Relaxed structures: Ba2ZrTiO6

In Ba2ZrTiO6, every Ba atom was replaced by Ca, Sr or Pb. Each began in the structure of Ba2ZrTiO6, and the atoms and the lattice relaxed within its symmetry.

Pb2ZrTiO6 (P4/mmm), held on the lattice of Ba2ZrTiO6, relaxed in PBEsol:
{"group": "P4/mmm", "cell": {"a": 5.747, "c": 4.1}, "sites": [["O", "1a", 0, 0, 0], ["O", "1c", 0.5, 0.5, 0], ["O", "4k", 0.2417, 0.2417, 0.5], ["Pb", "2f", 0, 0.5, 0], ["Ti", "1b", 0, 0, 0.5], ["Zr", "1d", 0.5, 0.5, 0.5]]}
